Relaxed structures: SnPtS2Se2

One point defect at a time was put into SnPtS2Se2: S vacancy (next to 1 Pt and 2 Sn); Pt-on-S antisite (next to 1 Pt and 2 Sn); Pt-on-Se antisite (next to 2 Pt and 1 Sn). The perfect cell has 24 atoms. Its lattice was held, and the atoms relaxed.

SnPtS2Se2 (Pm), relaxed in r2SCAN+rVV10 (VASP):
{"group": "Pm", "cell": {"a": 5.688, "b": 3.698, "c": 6.369, "beta": 91.05}, "sites": [["Pt", "1a", 0.0046, 0, 0.0001], ["S", "1a", 0.2518, 0, 0.3152], ["S", "1b", 0.2287, 0.5, 0.8571], ["Se", "1a", 0.74, 0, 0.681], ["Se", "1b", 0.7602, 0.5, 0.1454], ["Sn", "1b", 0.0147, 0.5, 0.5014]]}

SnPtS2Se2 (Pm), relaxed in rev-vdW-DF2 (VASP):
{"group": "Pm", "cell": {"a": 5.494, "b": 3.735, "c": 6.432, "beta": 91.04}, "sites": [["Pt", "1a", 0.0052, 0, 0.0002], ["S", "1a", 0.2627, 0, 0.3132], ["S", "1b", 0.2369, 0.5, 0.8583], ["Se", "1a", 0.7291, 0, 0.6825], ["Se", "1b", 0.7512, 0.5, 0.1444], ["Sn", "1b", 0.0149, 0.5, 0.5014]]}

A neutral S vacancy (next to 1 Pt and 2 Sn) in SnPtS2Se2 (Pm), 24-atom cell, relaxed in r2SCAN+rVV10 (VASP):
23
Lattice="-5.6271 0 -6.3191 5.7494 0 -6.4175 5.6882 -7.3968 -0.0492" pbc="T T T"
Se 4.553 -5.623 -11.817
S 1.547 -3.697 -10.729
Sn 5.804 -5.36 -9.523
Sn 0.116 -2.037 -9.474
Se 4.247 -3.651 -8.364
Se -1.243 0 -8.429
S 1.38 -5.623 -7.316
S 7.098 -5.535 -7.32
S 1.409 -1.862 -7.271
Pt 5.817 -3.665 -6.397
Pt 0.13 0 -6.364
Pt 0.129 -3.732 -6.347
Pt -5.505 0 -6.277
Se 4.422 -5.52 -5.494
Se -1.266 -1.877 -5.445
Se 4.492 -1.774 -5.449
S 1.486 -3.699 -4.36
S 1.459 0 -4.342
Sn 5.685 -5.657 -3.165
Sn -0.003 -1.74 -3.116
Se -1.885 0 -2.537
Se 4.186 -3.746 -1.996
S 1.319 -1.774 -0.948

A neutral S vacancy (next to 1 Pt and 2 Sn) in SnPtS2Se2 (Pm), 24-atom cell, relaxed in rev-vdW-DF2 (VASP):
23
Lattice="-5.4354 0 -6.3829 5.5528 0 -6.4815 5.4941 -7.4701 -0.0493" pbc="T T T"
Se 4.344 -5.678 -11.937
S 1.563 -3.742 -10.856
Sn 5.658 -5.442 -9.629
Sn 0.163 -2.028 -9.579
Se -1.242 0 -8.495
Se 4.063 -3.716 -8.448
S 1.364 -5.686 -7.38
S 6.916 -5.586 -7.363
S 1.422 -1.884 -7.314
Pt 5.623 -3.702 -6.458
Pt 0.129 -3.769 -6.409
Pt -5.339 0 -6.357
Pt 0.139 0 -6.417
Se 4.221 -5.58 -5.554
Se -1.274 -1.89 -5.505
Se 4.286 -1.792 -5.505
S 1.505 -3.729 -4.424
S 1.457 0 -4.376
Sn 5.476 -5.703 -3.195
Sn -0.018 -1.767 -3.146
Se -1.947 0 -2.594
Se 4.004 -3.754 -2.016
S 1.306 -1.784 -0.948

A neutral Pt-on-S antisite (next to 1 Pt and 2 Sn) in SnPtS2Se2 (Pm), 24-atom cell, relaxed in r2SCAN+rVV10 (VASP):
24
Lattice="-5.6271 0 -6.3191 5.7494 0 -6.4175 5.6882 -7.3968 -0.0492" pbc="T T T"
Se 4.525 -5.616 -11.796
S 1.52 -3.776 -10.746
Sn 6.07 -5.58 -9.607
Sn 0.382 -1.817 -9.558
Se 4.309 -3.783 -8.439
Se -1.27 0 -8.442
S 1.314 -5.575 -7.319
S 7.076 -5.531 -7.247
S 1.387 -1.866 -7.198
Pt 0.069 -3.706 -6.361
Pt 5.757 -3.69 -6.41
Pt -5.512 0 -6.267
Pt 0.077 0 -6.346
Se 4.31 -5.558 -5.511
Se -1.379 -1.839 -5.461
Se 4.464 -1.781 -5.428
S 1.459 -3.621 -4.378
S 1.348 0 -4.277
Pt -3.703 0 -4.223
Sn 5.623 -5.563 -3.202
Sn -0.065 -1.834 -3.152
Se -2.035 0 -2.422
Se 4.248 -3.614 -2.071
S 1.253 -1.822 -0.951

A neutral Pt-on-S antisite (next to 1 Pt and 2 Sn) in SnPtS2Se2 (Pm), 24-atom cell, relaxed in rev-vdW-DF2 (VASP):
24
Lattice="-5.4354 0 -6.3829 5.5528 0 -6.4815 5.4941 -7.4701 -0.0493" pbc="T T T"
Se 4.305 -5.669 -11.932
S 1.524 -3.805 -10.876
Sn 5.853 -5.64 -9.709
Sn 0.359 -1.83 -9.66
Se 4.103 -3.816 -8.52
Se -1.306 0 -8.505
S 1.316 -5.629 -7.37
S 6.869 -5.584 -7.32
S 1.375 -1.886 -7.271
Pt 5.55 -3.729 -6.473
Pt 0.056 -3.741 -6.424
Pt 0.076 0 -6.408
Pt -5.34 0 -6.349
Se 4.102 -5.638 -5.544
Se -1.392 -1.832 -5.494
Se 4.247 -1.801 -5.5
S 1.465 -3.665 -4.444
S 1.388 0 -4.352
Pt -3.533 0 -4.291
Sn 5.469 -5.612 -3.234
Sn -0.025 -1.858 -3.185
Se -1.956 0 -2.399
Se 4.044 -3.654 -2.088
S 1.257 -1.841 -0.938

A neutral Pt-on-Se antisite (next to 2 Pt and 1 Sn) in SnPtS2Se2 (Pm), 24-atom cell, relaxed in r2SCAN+rVV10 (VASP):
24
Lattice="-5.6271 0 -6.3191 5.7494 0 -6.4175 5.6882 -7.3968 -0.0492" pbc="T T T"
Se 4.491 -5.548 -11.852
S 7.313 -7.358 -10.83
S 1.507 -3.734 -10.732
Sn 5.916 -5.548 -9.594
Sn 0.21 -1.854 -9.538
Se 4.313 -7.376 -8.422
Se 4.313 -3.719 -8.422
S 1.384 -5.548 -7.337
S 7.012 -5.548 -7.277
S 1.388 -1.822 -7.277
Pt 5.749 -7.378 -6.401
Pt 0.132 -3.699 -6.378
Pt 5.749 -3.718 -6.401
Pt -5.556 0 -6.328
Pt 4.097 -5.548 -5.464
Se 4.398 -1.838 -5.455
Se -1.291 -1.861 -5.406
S 7.134 -7.361 -4.413
S 1.564 -3.737 -4.413
Sn 5.646 -5.548 -3.371
Sn 0.148 -1.844 -3.169
Se 4.235 -3.673 -2.044
Se -1.453 -0.026 -1.995
S 1.327 -1.876 -0.909

A neutral Pt-on-Se antisite (next to 2 Pt and 1 Sn) in SnPtS2Se2 (Pm), 24-atom cell, relaxed in rev-vdW-DF2 (VASP):
24
Lattice="-5.4354 0 -6.3829 5.5528 0 -6.4815 5.4941 -7.4701 -0.0493" pbc="T T T"
Se 4.35 -5.603 -11.979
S 1.446 -3.81 -10.863
Sn 5.782 -5.603 -9.697
Sn 0.207 -1.898 -9.605
Se 4.116 -7.446 -8.536
Se 4.116 -3.759 -8.536
S 1.461 -5.603 -7.407
S 6.732 -5.603 -7.281
S 1.411 -1.827 -7.335
Pt 0.197 -7.454 -6.438
Pt 5.468 -7.444 -6.449
Pt 0.197 -3.751 -6.438
Pt 5.468 -3.761 -6.449
Pt 3.649 -5.603 -5.479
Se -1.274 -1.932 -5.452
Se 4.22 -1.803 -5.501
S 6.882 -7.395 -4.48
S 1.719 -7.339 -4.546
S 1.719 -3.866 -4.546
Sn 5.328 -5.603 -3.46
Sn 0.148 -1.837 -3.173
Se 4.04 -3.704 -2.014
Se -1.454 -0.031 -1.965
S 1.352 -1.908 -0.903
